Relaxed structures from a DFT study of Te on C's site in C (Fd-3m)

They can include metastable forms and reference structures, such as a clean host or a free molecule. Learned potentials proposed many of the starting structures, and made any amorphous part.

A periodic cell (C279Te, charge -1, atomic moments summing to 0.6 μB), relaxed in r2SCAN:
280
Lattice="0 -7.1195 10.6792 -7.1195 -10.6792 0 10.6792 0 -7.1195" pbc="T T T"
C 9.272 -1.375 -6.583
C 4.889 -7.56 -5.787
C 6.673 -5.787 -5.781
C 8.449 -4.019 -5.775
C 2.987 -9.22 -5.66
C 8.416 -0.451 -5.747
C 3.988 -8.433 -4.872
C 5.782 -6.678 -4.894
C 7.562 -4.904 -4.888
C 5.783 -3.117 -4.892
C 9.341 -3.143 -4.87
C 7.539 -1.334 -4.873
C 2.171 -10.207 -4.837
C 3.109 -11.122 -3.99
C 1.3 -9.336 -3.966
C 4.883 -9.349 -4.009
C 6.669 -7.57 -4.007
C 3.111 -7.538 -3.981
C 4.893 -5.784 -4.001
C 6.674 -4.009 -4.001
C 4.896 -2.227 -4.004
C 8.447 -2.231 -3.995
C 6.66 -0.446 -3.991
C 2.219 -12.015 -3.111
C 0.423 -10.23 -3.094
C 3.999 -10.235 -3.113
C 5.775 -8.463 -3.123
C 2.214 -8.445 -3.099
C 0.444 -6.668 -3.108
C 3.999 -6.667 -3.104
C 7.561 -6.684 -3.115
C 2.228 -4.891 -3.105
C 5.786 -4.899 -3.112
C 4.01 -3.116 -3.113
C 7.562 -3.12 -3.109
C 5.779 -1.336 -3.108
C 3.111 -12.904 -2.226
C -2.222 -11.124 -2.224
C 1.326 -11.123 -2.22
C 4.89 -11.125 -2.228
C -0.455 -9.341 -2.213
C 3.106 -9.343 -2.223
C 1.331 -7.558 -2.215
C 4.884 -7.569 -2.232
C -0.442 -5.781 -2.221
C 3.118 -5.782 -2.216
C 6.673 -5.793 -2.224
C 1.344 -4.012 -2.224
C 4.899 -4.009 -2.222
C 8.453 -4.011 -2.221
C 3.124 -2.229 -2.227
C 6.673 -2.228 -2.221
C 7.553 -8.477 -1.357
C 2.223 -13.786 -1.342
C 0.441 -12.013 -1.333
C 4.002 -12.01 -1.342
C -1.338 -10.231 -1.329
C 2.218 -10.233 -1.334
C 5.779 -10.241 -1.342
C 0.44 -8.451 -1.328
C 3.995 -8.459 -1.338
C -3.099 -8.444 -1.34
C -1.33 -6.669 -1.333
C 2.224 -6.673 -1.328
C 5.773 -6.689 -1.347
C 0.449 -4.895 -1.331
C 4.014 -4.904 -1.329
C 7.567 -4.905 -1.328
C 2.249 -3.139 -1.333
C 5.789 -3.121 -1.332
C 4.011 -1.337 -1.335
C 3.113 -14.661 -0.462
C 4.893 -12.894 -0.459
C 4.881 -9.352 -0.454
C 6.649 -7.579 -0.472
C 1.374 -2.259 -0.463
C 1.331 -12.9 -0.447
C -3.988 -11.123 -0.445
C -0.448 -11.123 -0.443
C 3.107 -11.124 -0.449
C -2.222 -9.34 -0.442
C 1.331 -9.343 -0.443
C -0.445 -7.561 -0.44
C 3.112 -7.567 -0.444
C -3.979 -7.538 -0.444
C -2.216 -5.777 -0.442
C 1.336 -5.786 -0.441
C 4.9 -5.796 -0.445
C 8.46 -5.799 -0.436
C -0.443 -4.006 -0.442
C 3.132 -4.022 -0.445
C 6.679 -4.011 -0.442
C 4.902 -2.232 -0.444
Te -6.998 -10.581 0.122
C 0.443 -13.786 0.444
C 4.012 -13.765 0.426
C -1.334 -12.014 0.445
C 2.22 -12.01 0.442
C 5.781 -12.017 0.437
C -3.11 -10.234 0.445
C 0.442 -10.232 0.446
C 3.995 -10.241 0.441
C -1.334 -8.452 0.448
C 2.222 -8.456 0.446
C 5.763 -8.476 0.434
C -4.871 -8.432 0.432
C -3.101 -6.663 0.446
C 0.446 -6.675 0.45
C 4.005 -6.682 0.445
C 7.538 -6.711 0.417
C -1.331 -4.895 0.449
C 2.229 -4.901 0.447
C 5.796 -4.91 0.448
C 9.352 -4.851 0.429
C 0.445 -3.121 0.445
C 4.026 -3.139 0.447
C 2.28 -1.39 0.462
C 8.291 -7.789 1.169
C 1.331 -14.66 1.333
C -3.969 -12.94 1.336
C -0.448 -12.9 1.333
C 3.111 -12.894 1.331
C -2.223 -11.125 1.335
C 1.331 -11.121 1.334
C 4.875 -11.141 1.332
C 6.612 -9.413 1.324
C -4.006 -9.349 1.329
C -0.446 -9.343 1.336
C 3.111 -9.347 1.333
C -2.224 -7.564 1.337
C 1.334 -7.566 1.337
C 4.891 -7.573 1.331
C -0.445 -5.788 1.339
C 3.117 -5.791 1.336
C 6.686 -5.8 1.339
C 10.297 -5.623 1.318
C 1.336 -4.012 1.337
C 4.907 -4.019 1.334
C -5.671 -11.263 1.449
C -0.466 -2.261 1.374
C 9.215 -7.481 2.095
C 4.088 -15.451 2.177
C -1.341 -13.789 2.223
C 2.224 -13.774 2.227
C -3.106 -12.022 2.226
C 0.442 -12.008 2.223
C 3.996 -12.016 2.223
C -4.884 -10.251 2.237
C 5.751 -10.272 2.219
C -1.335 -10.234 2.224
C 2.223 -10.233 2.224
C 7.472 -8.556 2.186
C -3.118 -8.459 2.223
C 0.445 -8.456 2.226
C 4.002 -8.46 2.223
C -1.335 -6.679 2.229
C 2.226 -6.68 2.227
C 5.787 -6.683 2.22
C 0.445 -4.903 2.231
C 4.01 -4.904 2.224
C 7.549 -4.853 2.232
C 2.231 -3.133 2.23
C -6.66 -12.07 2.279
C 9.499 -6.228 2.378
C -0.461 -14.66 3.113
C 3.13 -14.629 3.133
C -5.784 -12.941 3.148
C -2.225 -12.907 3.11
C 1.33 -12.889 3.118
C 4.899 -12.891 3.117
C -3.992 -11.129 3.126
C -0.447 -11.123 3.112
C 3.112 -11.122 3.115
C 6.665 -11.137 3.118
C 4.889 -9.353 3.111
C 8.437 -9.365 3.13
C -2.227 -9.348 3.113
C 1.334 -9.345 3.115
C -0.446 -7.568 3.117
C 3.115 -7.569 3.115
C 6.678 -7.577 3.089
C -2.228 -5.794 3.121
C 1.335 -5.791 3.117
C 4.898 -5.79 3.112
C -0.45 -4.025 3.131
C 3.118 -4.017 3.115
C 1.319 -16.303 3.175
C -1.336 -15.571 4.001
C -3.115 -13.799 4.001
C 0.426 -13.764 4.013
C 4.01 -13.768 4.014
C -4.893 -12.024 4.012
C -1.341 -12.019 3.997
C 2.223 -12.005 4.008
C 5.783 -12.015 4.008
C 7.552 -10.259 4.01
C -3.112 -10.245 4.004
C 0.445 -10.234 4.003
C 4.003 -10.235 4.005
C -1.337 -8.46 4.003
C 2.225 -8.457 4.006
C 5.79 -8.458 3.998
C 0.444 -6.68 4.008
C 4.008 -6.679 4.002
C 7.58 -6.665 3.991
C -1.336 -4.909 4.015
C 2.227 -4.903 4.006
C 0.445 -3.137 4.023
C 2.176 -15.451 4.087
C -0.443 -16.459 4.889
C -2.224 -14.684 4.891
C 1.307 -14.608 4.934
C -4.004 -12.912 4.893
C -0.455 -12.892 4.893
C 3.115 -12.885 4.906
C -2.225 -11.143 4.878
C 1.334 -11.121 4.895
C 4.894 -11.123 4.899
C -4.014 -9.354 4.882
C -0.448 -9.353 4.889
C 6.669 -9.351 4.898
C 3.117 -9.346 4.893
C -2.23 -7.574 4.892
C 1.333 -7.568 4.897
C 4.902 -7.568 4.887
C -0.448 -5.794 4.901
C 3.117 -5.788 4.893
C 1.334 -4.017 4.902
C -3.11 -15.573 5.779
C 0.433 -15.557 5.798
C -4.894 -13.797 5.78
C -1.338 -13.79 5.785
C 2.218 -13.759 5.811
C -3.117 -12.026 5.777
C 0.443 -12.013 5.784
C 4.005 -12.006 5.791
C -1.339 -10.273 5.753
C 2.226 -10.233 5.783
C 0.442 -8.458 5.787
C 4.014 -8.455 5.776
C -1.338 -6.684 5.788
C 2.228 -6.676 5.783
C 5.79 -6.673 5.779
C 0.444 -4.898 5.787
C -2.234 -9.412 6.611
C -2.214 -16.462 6.664
C -3.997 -14.68 6.666
C -0.451 -14.676 6.681
C -2.224 -12.904 6.673
C 1.336 -12.888 6.689
C -4.012 -11.14 6.664
C -0.442 -11.137 6.664
C 3.116 -11.12 6.68
C 1.339 -9.349 6.67
C -0.468 -7.577 6.677
C 3.132 -7.566 6.658
C 1.334 -5.784 6.675
C -3.093 -17.35 7.545
C -3.129 -10.267 7.546
C -1.371 -8.556 7.471
C 2.248 -8.452 7.54
C -4.879 -15.56 7.552
C -1.335 -15.568 7.566
C -3.109 -13.789 7.563
C -1.332 -12.016 7.564
C 0.451 -10.257 7.553
C 0.435 -6.666 7.58
C -3.964 -16.456 8.422
C -5.743 -14.609 8.426
C -0.429 -9.363 8.437
C 1.375 -7.57 8.418
C -2.218 -14.676 8.454
C -3.991 -12.888 8.452
C -2.22 -11.123 8.454
C -4.835 -17.326 9.293
C -4.868 -13.758 9.338
C -3.106 -12.008 9.344
C -1.326 -10.231 9.35
C 0.538 -8.494 9.272
C -5.658 -16.34 10.109

A periodic cell (C279Te, charge +1, atomic moments summing to 0.6 μB), relaxed in r2SCAN:
280
Lattice="0 -7.1195 10.6792 -7.1195 -10.6792 0 10.6792 0 -7.1195" pbc="T T T"
C 9.283 -1.399 -6.721
Te 3.909 -10.313 -6.594
C 4.889 -7.534 -5.778
C 6.675 -5.776 -5.784
C 8.452 -4.007 -5.788
C 8.442 -0.434 -5.797
C 2.908 -9.063 -5.567
C 5.786 -6.661 -4.89
C 7.565 -4.891 -4.894
C 5.783 -3.113 -4.896
C 9.346 -3.116 -4.897
C 7.562 -1.333 -4.897
C 2.162 -10.188 -4.831
C 3.983 -8.363 -4.822
C 3.122 -11.112 -3.991
C 1.284 -9.324 -3.954
C 4.894 -9.338 -3.984
C 6.673 -7.56 -4.004
C 4.892 -5.77 -3.998
C 6.675 -3.999 -4.006
C 4.895 -2.224 -4.006
C 8.458 -2.219 -4.01
C 6.67 -0.441 -4.004
C 3.107 -7.502 -3.949
C 2.224 -12.011 -3.113
C 0.421 -10.227 -3.091
C 4.006 -10.227 -3.101
C 2.211 -8.434 -3.087
C 5.784 -8.447 -3.109
C 0.439 -6.667 -3.11
C 7.563 -6.672 -3.117
C 3.999 -6.641 -3.086
C 2.224 -4.887 -3.11
C 5.785 -4.887 -3.115
C 4.006 -3.113 -3.115
C 7.567 -3.111 -3.119
C 5.787 -1.336 -3.117
C 3.116 -12.904 -2.222
C -2.219 -11.124 -2.228
C 1.33 -11.119 -2.22
C 4.897 -11.123 -2.218
C -0.458 -9.34 -2.211
C 3.108 -9.335 -2.215
C 1.327 -7.552 -2.21
C 4.888 -7.554 -2.22
C -0.448 -5.783 -2.224
C 3.114 -5.766 -2.209
C 6.672 -5.781 -2.229
C 1.335 -4.009 -2.228
C 4.896 -4 -2.223
C 8.454 -4.002 -2.23
C 3.117 -2.225 -2.226
C 6.678 -2.223 -2.227
C 2.222 -13.792 -1.338
C 0.445 -12.013 -1.334
C 4.003 -12.01 -1.336
C -1.338 -10.232 -1.329
C 2.22 -10.23 -1.331
C 5.783 -10.232 -1.333
C 7.558 -8.454 -1.343
C -3.105 -8.45 -1.336
C 0.439 -8.448 -1.326
C 4 -8.449 -1.332
C -1.334 -6.671 -1.333
C 2.222 -6.665 -1.325
C 5.777 -6.672 -1.34
C 0.446 -4.897 -1.335
C 4.005 -4.888 -1.329
C 7.563 -4.892 -1.342
C 2.231 -3.121 -1.337
C 5.79 -3.114 -1.337
C 4.015 -1.339 -1.338
C 3.113 -14.681 -0.453
C 4.892 -12.897 -0.452
C 6.658 -7.564 -0.462
C 8.447 -5.785 -0.459
C 1.333 -12.903 -0.446
C -3.98 -11.13 -0.442
C -0.444 -11.122 -0.443
C 3.11 -11.121 -0.445
C -2.22 -9.341 -0.441
C 1.331 -9.34 -0.442
C 4.888 -9.342 -0.447
C -0.446 -7.56 -0.44
C 3.111 -7.56 -0.442
C -3.979 -7.534 -0.444
C -2.221 -5.778 -0.445
C 1.335 -5.782 -0.44
C 4.894 -5.784 -0.445
C -0.446 -4.013 -0.45
C 3.123 -4.008 -0.44
C 6.677 -4.006 -0.448
C 1.339 -2.246 -0.447
C 4.906 -2.23 -0.444
C 0.445 -13.794 0.442
C 4.001 -13.779 0.428
C -1.329 -12.015 0.445
C 2.22 -12.01 0.442
C 5.78 -12.011 0.441
C -3.101 -10.234 0.449
C 0.444 -10.231 0.446
C 3.999 -10.232 0.442
C -1.333 -8.45 0.449
C 2.222 -8.451 0.446
C 5.774 -8.455 0.436
C -4.854 -8.41 0.442
C -3.102 -6.658 0.446
C 0.445 -6.672 0.449
C 4.003 -6.674 0.445
C 7.537 -6.679 0.413
C -1.333 -4.894 0.444
C 2.228 -4.897 0.448
C 5.789 -4.9 0.443
C 9.338 -4.892 0.432
C 0.45 -3.128 0.442
C 4.034 -3.14 0.448
C 2.308 -1.403 0.463
C 1.333 -14.683 1.331
C -3.949 -12.955 1.342
C -0.442 -12.905 1.334
C 3.11 -12.896 1.329
C -2.213 -11.127 1.341
C 1.332 -11.12 1.333
C 4.887 -11.123 1.33
C 6.658 -9.35 1.323
C -3.982 -9.345 1.342
C -0.444 -9.341 1.337
C 3.111 -9.342 1.333
C -2.22 -7.558 1.338
C 1.335 -7.562 1.336
C 4.89 -7.566 1.331
C 8.401 -7.573 1.275
C -0.444 -5.784 1.337
C 3.117 -5.787 1.336
C 6.67 -5.789 1.325
C 10.227 -5.79 1.306
C 1.341 -4.014 1.339
C 4.91 -4.019 1.335
C -0.436 -2.239 1.325
C -5.526 -11.323 1.534
C 9.277 -6.7 2.135
C 4.006 -15.53 2.18
C -1.33 -13.799 2.224
C 2.217 -13.783 2.219
C -3.087 -12.025 2.238
C 0.443 -12.009 2.222
C 3.999 -12.009 2.221
C -1.33 -10.231 2.228
C 2.222 -10.231 2.222
C 5.775 -10.239 2.219
C 0.446 -8.452 2.225
C 4.002 -8.455 2.222
C 7.538 -8.467 2.206
C -3.106 -8.448 2.231
C -1.332 -6.672 2.227
C 2.226 -6.676 2.225
C 5.781 -6.677 2.219
C 0.447 -4.898 2.227
C 4.011 -4.903 2.225
C 7.559 -4.894 2.218
C 2.241 -3.14 2.236
C -6.636 -12.074 2.285
C -4.814 -10.251 2.293
C 1.316 -16.464 3.112
C -0.45 -14.681 3.113
C 3.105 -14.657 3.117
C -2.212 -12.91 3.121
C 1.326 -12.893 3.113
C 4.889 -12.896 3.112
C -0.445 -11.121 3.116
C 3.111 -11.12 3.111
C 6.659 -11.135 3.111
C 8.405 -9.395 3.095
C -2.217 -9.342 3.121
C 1.334 -9.342 3.113
C 4.89 -9.345 3.11
C -0.443 -7.563 3.115
C 3.115 -7.566 3.113
C 6.664 -7.569 3.106
C -2.226 -5.783 3.114
C 1.337 -5.787 3.116
C 4.895 -5.789 3.113
C -0.443 -4.009 3.117
C 3.124 -4.018 3.121
C -5.769 -12.951 3.163
C -3.952 -11.127 3.167
C -1.338 -15.574 4.002
C 2.155 -15.485 4.027
C -3.11 -13.798 4.008
C 0.414 -13.765 4.004
C 3.999 -13.775 4.005
C -4.881 -12.023 4.029
C -1.336 -12.009 4.009
C 2.22 -12.006 4.002
C 5.777 -12.014 4.003
C 7.541 -10.257 3.998
C -3.09 -10.233 4.031
C 0.445 -10.232 4.002
C 4.002 -10.233 4.001
C -1.332 -8.452 4.005
C 2.226 -8.455 4.002
C 5.78 -8.457 4.001
C 0.447 -6.675 4.003
C 4.006 -6.678 4.003
C 7.552 -6.672 3.998
C -1.336 -4.895 4.003
C 2.229 -4.903 4.009
C 0.449 -3.137 4.026
C -0.453 -16.459 4.894
C -2.225 -14.685 4.895
C 1.279 -14.625 4.899
C -3.998 -12.909 4.905
C -0.459 -12.891 4.893
C 3.107 -12.887 4.899
C -2.215 -11.123 4.905
C 1.332 -11.121 4.891
C 4.891 -11.12 4.893
C -4.005 -9.342 4.898
C -0.444 -9.345 4.891
C 3.115 -9.345 4.89
C 6.668 -9.346 4.89
C -2.228 -7.563 4.889
C 1.336 -7.566 4.89
C 4.894 -7.566 4.891
C -0.445 -5.786 4.891
C 3.118 -5.789 4.893
C 1.337 -4.017 4.904
C -3.113 -15.576 5.782
C 0.418 -15.556 5.795
C -4.893 -13.797 5.787
C -1.344 -13.789 5.785
C 2.209 -13.76 5.798
C -3.113 -12.015 5.79
C 0.438 -12.012 5.779
C 4.003 -12.005 5.786
C -1.332 -10.239 5.782
C 2.226 -10.234 5.779
C 0.446 -8.457 5.776
C 4.006 -8.457 5.78
C -1.338 -6.675 5.775
C 2.227 -6.678 5.779
C 5.784 -6.674 5.78
C 0.445 -4.9 5.784
C -2.22 -16.463 6.668
C -4.003 -14.684 6.671
C -0.459 -14.674 6.681
C -2.228 -12.905 6.675
C 1.326 -12.888 6.681
C -4.008 -11.124 6.673
C -0.446 -11.136 6.661
C 3.114 -11.119 6.676
C -2.233 -9.352 6.658
C 1.335 -9.351 6.663
C -0.45 -7.571 6.658
C 3.119 -7.567 6.666
C 1.336 -5.788 6.666
C -3.1 -17.355 7.549
C 0.444 -10.264 7.535
C -1.348 -8.47 7.531
C 0.443 -6.68 7.546
C -4.892 -15.573 7.551
C -1.34 -15.57 7.568
C -3.117 -13.794 7.564
C -1.338 -12.021 7.559
C -3.121 -10.238 7.557
C 2.229 -8.46 7.553
C -3.977 -16.465 8.426
C -5.788 -14.655 8.423
C -4.008 -12.901 8.45
C -2.233 -11.136 8.444
C -0.449 -9.401 8.394
C 1.332 -7.573 8.427
C -2.225 -14.679 8.455
C -4.853 -17.351 9.302
C -4.895 -13.781 9.339
C -3.12 -12.018 9.34
C -1.346 -10.262 9.326
C 0.426 -8.528 9.255
C -0.648 -7.781 9.955
C -5.65 -16.325 10.096

A periodic cell (C127Te, charge +2), relaxed in HSE06:
128
Lattice="7.1195 -7.1195 0 7.1195 0 7.1195 0 -7.1195 7.1195" pbc="T T T"
C 4.865 -3.974 1.334
C 3.148 -2.257 1.336
C 6.488 -5.602 1.517
C 1.522 -0.636 1.525
C 3.992 -4.892 2.225
C 2.228 -3.129 2.227
C 7.574 -8.514 2.283
C 5.726 -6.666 2.281
C 6.676 -7.565 3.134
C 4.865 -5.783 3.144
C 8.455 -5.787 3.133
C 3.117 -4.006 3.112
C 6.675 -3.974 3.144
C 1.34 -2.257 3.145
C 4.898 -2.225 3.112
C 3.148 -0.449 3.145
C 7.563 -10.234 4.003
C 5.78 -8.458 4.009
C 9.348 -8.458 4.017
C 4.004 -6.675 4.002
C 7.564 -6.676 4.017
C 2.228 -4.891 3.988
C 5.782 -4.892 4.016
C 4.006 -3.115 4.003
C 6.676 -9.343 4.895
C 4.897 -7.564 4.895
C 8.457 -7.566 4.901
C 3.148 -5.782 4.861
C 6.675 -5.784 4.9
C 10.233 -5.786 4.894
C 1.34 -3.973 4.86
C 4.898 -4.005 4.893
C 8.454 -4.007 4.895
C 6.675 -2.256 4.862
C 3.117 -2.225 4.893
C 4.865 -0.447 4.861
C 7.574 -11.955 5.722
C 2.283 -6.661 5.722
C 5.78 -10.228 5.779
C 9.348 -10.221 5.779
C 4.009 -8.458 5.779
C 7.562 -8.452 5.785
C 11.111 -8.457 5.779
C 5.787 -6.676 5.785
C 9.341 -6.674 5.785
C 4.019 -4.891 5.779
C 7.565 -4.897 5.785
C 5.782 -3.128 5.78
C 1.523 -5.594 6.48
C 6.488 -0.627 6.488
C 6.675 -11.104 6.671
C 4.897 -9.342 6.673
C 8.457 -9.337 6.671
C 3.136 -7.564 6.674
C 6.677 -7.564 6.674
C 10.228 -7.566 6.671
C 4.904 -5.784 6.671
C 8.454 -5.786 6.674
C 11.994 -5.785 6.672
C 3.148 -3.973 6.669
C 6.675 -4.012 6.672
C 10.233 -4.007 6.673
C 4.865 -2.256 6.671
C 8.455 -2.245 6.674
C 9.403 -11.955 7.548
Te 7.572 -13.794 7.562
C 5.725 -11.957 7.571
C 4.004 -10.235 7.562
C 7.563 -10.221 7.561
C 11.124 -10.234 7.562
C 2.283 -8.514 7.577
C 5.786 -8.452 7.561
C 9.341 -8.452 7.563
C 12.845 -8.512 7.553
C 4.019 -6.675 7.562
C 7.564 -6.675 7.562
C 11.11 -6.675 7.562
C 5.787 -4.897 7.563
C 9.341 -4.898 7.561
C 7.564 -3.129 7.563
C 8.454 -11.105 8.45
C 6.675 -9.337 8.453
C 10.233 -9.343 8.451
C 4.904 -7.566 8.453
C 8.454 -7.563 8.451
C 11.994 -7.565 8.452
C 3.136 -5.786 8.451
C 6.677 -5.786 8.451
C 10.228 -5.784 8.453
C 4.898 -4.007 8.451
C 8.457 -4.013 8.453
C 6.676 -2.246 8.453
C 11.129 -12.012 9.345
C 5.782 -10.222 9.345
C 9.346 -10.229 9.344
C 12.9 -10.241 9.345
C 4.019 -8.459 9.346
C 7.565 -8.452 9.339
C 11.116 -8.458 9.345
C 5.787 -6.674 9.339
C 9.341 -6.676 9.339
C 7.563 -4.897 9.339
C 9.403 -13.808 9.402
C 7.551 -11.956 9.401
C 10.235 -11.124 10.232
C 8.454 -9.343 10.23
C 12.014 -9.345 10.233
C 6.675 -7.565 10.224
C 10.233 -7.564 10.23
C 4.897 -5.786 10.229
C 8.457 -5.783 10.224
C 6.677 -4.007 10.23
C 11.124 -13.794 11.123
C 9.346 -12.012 11.128
C 12.899 -12.011 11.115
C 7.564 -10.234 11.122
C 11.122 -10.235 11.122
C 5.782 -8.457 11.109
C 9.346 -8.457 11.116
C 7.564 -6.674 11.107
C 12.014 -11.124 12.011
C 10.235 -9.345 12.012
C 8.454 -7.563 11.991
C 6.676 -5.784 11.99
C 12.845 -13.803 12.844
C 7.552 -8.512 12.843
C 11.116 -12.011 12.898
C 9.346 -10.24 12.899

A periodic cell (C127Te, charge +1, net moment 1 μB), relaxed in HSE06:
128
Lattice="7.1195 -7.1195 0 7.1195 0 7.1195 0 -7.1195 7.1195" pbc="T T T"
C 4.858 -3.959 1.343
C 3.138 -2.248 1.337
C 1.53 -0.617 1.512
C 6.476 -5.5 1.589
C 3.987 -4.882 2.236
C 2.223 -3.123 2.231
C 7.581 -8.501 2.278
C 5.728 -6.628 2.294
C 6.678 -7.549 3.133
C 8.454 -5.774 3.139
C 3.108 -4.002 3.119
C 1.334 -2.252 3.148
C 4.891 -2.218 3.114
C 3.138 -0.441 3.144
C 4.857 -5.768 3.161
C 6.677 -3.956 3.162
C 7.56 -10.234 4.01
C 9.342 -8.455 4.019
C 5.782 -8.447 4.009
C 3.995 -6.667 4.015
C 7.564 -6.666 4.021
C 2.219 -4.89 4
C 5.775 -4.881 4.027
C 3.998 -3.112 4.008
C 6.674 -9.337 4.898
C 4.894 -7.558 4.899
C 8.455 -7.56 4.904
C 3.127 -5.783 4.88
C 6.672 -5.777 4.905
C 10.238 -5.782 4.9
C 1.328 -3.981 4.876
C 4.889 -4.005 4.901
C 8.456 -4.003 4.899
C 6.677 -2.266 4.852
C 3.108 -2.223 4.898
C 4.858 -0.448 4.856
C 7.564 -11.969 5.745
C 2.256 -6.665 5.747
C 5.781 -10.223 5.786
C 9.338 -10.224 5.786
C 4.006 -8.451 5.785
C 11.107 -8.459 5.778
C 7.561 -8.447 5.79
C 5.783 -6.67 5.79
C 9.344 -6.67 5.79
C 4.004 -4.892 5.787
C 7.564 -4.893 5.789
C 5.775 -3.131 5.777
C 6.48 -0.691 6.399
C 1.471 -5.636 6.531
C 6.672 -11.099 6.684
C 4.894 -9.337 6.678
C 8.454 -9.333 6.678
C 3.126 -7.561 6.678
C 6.674 -7.558 6.678
C 10.233 -7.562 6.675
C 4.896 -5.781 6.677
C 8.455 -5.782 6.678
C 12.015 -5.789 6.685
C 3.127 -3.984 6.679
C 6.672 -4.01 6.673
C 10.238 -4.005 6.678
C 4.857 -2.265 6.665
C 8.455 -2.243 6.67
C 12.848 -8.517 7.524
Te 7.443 -13.829 7.607
C 9.375 -11.97 7.56
C 5.728 -11.934 7.599
C 3.998 -10.226 7.569
C 7.562 -10.215 7.57
C 11.114 -10.238 7.563
C 2.276 -8.502 7.578
C 5.783 -8.447 7.566
C 9.343 -8.447 7.566
C 4.009 -6.671 7.567
C 7.563 -6.67 7.566
C 11.12 -6.669 7.565
C 5.783 -4.894 7.566
C 9.344 -4.894 7.566
C 7.564 -3.125 7.562
C 12.018 -7.548 8.444
C 6.678 -2.237 8.445
C 8.452 -11.096 8.463
C 6.672 -9.331 8.46
C 10.237 -9.336 8.454
C 4.897 -7.561 8.457
C 8.455 -7.559 8.455
C 3.126 -5.782 8.457
C 6.674 -5.782 8.454
C 10.233 -5.779 8.457
C 4.894 -4.003 8.454
C 8.455 -4.008 8.456
C 11.126 -12.008 9.346
C 9.348 -10.22 9.347
C 12.902 -10.233 9.343
C 4.01 -8.453 9.349
C 7.564 -8.447 9.343
C 11.129 -8.446 9.342
C 5.783 -6.671 9.342
C 9.343 -6.67 9.342
C 7.561 -4.894 9.343
C 9.395 -13.802 9.398
C 7.549 -11.924 9.425
C 5.776 -10.211 9.356
C 10.236 -11.118 10.236
C 8.456 -9.337 10.233
C 12.018 -9.337 10.232
C 6.672 -7.564 10.227
C 10.238 -7.558 10.232
C 4.894 -5.782 10.232
C 8.454 -5.782 10.229
C 6.674 -4.002 10.232
C 11.118 -13.793 11.122
C 9.349 -12.008 11.134
C 12.9 -12.01 11.118
C 7.563 -10.23 11.126
C 11.126 -10.229 11.124
C 5.776 -8.46 11.107
C 9.348 -8.452 11.116
C 7.562 -6.674 11.111
C 12.017 -11.12 12.016
C 10.237 -9.341 12.014
C 8.452 -7.568 11.992
C 6.672 -5.788 11.994
C 12.848 -13.822 12.831
C 7.55 -8.529 12.82
C 11.128 -12.012 12.907
C 9.349 -10.239 12.903

A periodic cell (C127Te), relaxed in HSE06:
128
Lattice="7.1195 -7.1195 0 7.1195 0 7.1195 0 -7.1195 7.1195" pbc="T T T"
C 3.129 -2.24 1.334
C 4.857 -3.949 1.354
C 1.507 -0.592 1.488
C 6.463 -5.44 1.646
C 3.987 -4.875 2.243
C 2.219 -3.119 2.231
C 7.576 -8.49 2.267
C 5.73 -6.6 2.307
C 6.677 -7.54 3.132
C 8.458 -5.768 3.142
C 3.103 -4 3.12
C 1.328 -2.247 3.143
C 4.889 -2.216 3.112
C 3.129 -0.439 3.136
C 4.856 -5.756 3.173
C 6.683 -3.946 3.172
C 7.559 -10.233 4.01
C 9.338 -8.454 4.015
C 5.784 -8.443 4.009
C 3.993 -6.662 4.02
C 7.566 -6.662 4.021
C 2.215 -4.89 4.003
C 5.774 -4.873 4.034
C 3.995 -3.112 4.008
C 6.683 -2.276 4.842
C 4.858 -0.458 4.845
C 6.674 -9.335 4.899
C 4.894 -7.556 4.9
C 8.456 -7.558 4.904
C 3.118 -5.786 4.887
C 6.673 -5.774 4.907
C 10.247 -5.784 4.903
C 1.322 -3.985 4.88
C 4.887 -4.007 4.903
C 8.462 -4.004 4.899
C 3.103 -2.225 4.896
C 7.56 -11.978 5.755
C 5.783 -10.223 5.791
C 9.334 -10.227 5.786
C 11.107 -8.466 5.771
C 4.006 -8.449 5.786
C 7.563 -8.446 5.79
C 2.243 -6.667 5.756
C 5.784 -6.668 5.791
C 9.351 -6.671 5.79
C 3.998 -4.894 5.789
C 7.568 -4.894 5.789
C 5.774 -3.138 5.769
C 6.469 -0.748 6.34
C 1.449 -5.657 6.551
C 6.672 -11.099 6.694
C 4.893 -9.335 6.68
C 8.455 -9.333 6.68
C 3.119 -7.561 6.678
C 6.675 -7.558 6.679
C 10.243 -7.563 6.674
C 4.894 -5.782 6.678
C 8.461 -5.782 6.678
C 12.044 -5.8 6.695
C 3.118 -3.991 6.682
C 6.674 -4.012 6.67
C 10.247 -4.007 6.68
C 4.856 -2.277 6.652
C 8.459 -2.247 6.663
C 12.849 -8.531 7.496
Te 7.343 -13.829 7.608
C 9.363 -11.98 7.563
C 5.732 -11.92 7.629
C 3.996 -10.22 7.574
C 7.564 -10.214 7.574
C 11.112 -10.244 7.558
C 2.263 -8.492 7.577
C 5.783 -8.445 7.568
C 9.35 -8.446 7.566
C 4.005 -6.671 7.567
C 7.567 -6.67 7.566
C 11.137 -6.67 7.565
C 5.784 -4.895 7.564
C 9.351 -4.895 7.567
C 7.566 -3.126 7.558
C 12.045 -7.539 8.434
C 6.677 -2.237 8.435
C 8.454 -11.094 8.47
C 6.673 -9.329 8.463
C 10.246 -9.334 8.452
C 4.894 -7.56 8.456
C 8.461 -7.559 8.454
C 3.119 -5.783 8.457
C 6.675 -5.783 8.453
C 10.243 -5.778 8.459
C 4.894 -4.005 8.452
C 8.457 -4.009 8.454
C 11.125 -12.01 9.345
C 9.355 -10.217 9.347
C 12.904 -10.233 9.338
C 4.004 -8.451 9.347
C 7.567 -8.447 9.343
C 11.142 -8.442 9.338
C 5.784 -6.672 9.341
C 9.35 -6.67 9.342
C 7.564 -4.895 9.342
C 9.383 -13.801 9.388
C 7.553 -11.909 9.439
C 5.774 -10.203 9.364
C 10.241 -11.117 10.237
C 8.461 -9.337 10.233
C 12.023 -9.335 10.23
C 6.673 -7.567 10.225
C 10.246 -7.556 10.23
C 4.894 -5.784 10.231
C 8.455 -5.784 10.229
C 6.675 -4.004 10.231
C 11.116 -13.797 11.116
C 9.355 -12.009 11.138
C 12.903 -12.014 11.119
C 7.568 -10.231 11.127
C 11.133 -10.229 11.125
C 5.775 -8.468 11.099
C 9.355 -8.451 11.113
C 7.564 -6.678 11.11
C 12.023 -11.123 12.019
C 10.241 -9.342 12.013
C 8.454 -7.575 11.989
C 6.672 -5.798 11.994
C 12.853 -13.851 12.817
C 7.554 -8.544 12.805
C 11.144 -12.018 12.913
C 9.356 -10.243 12.904
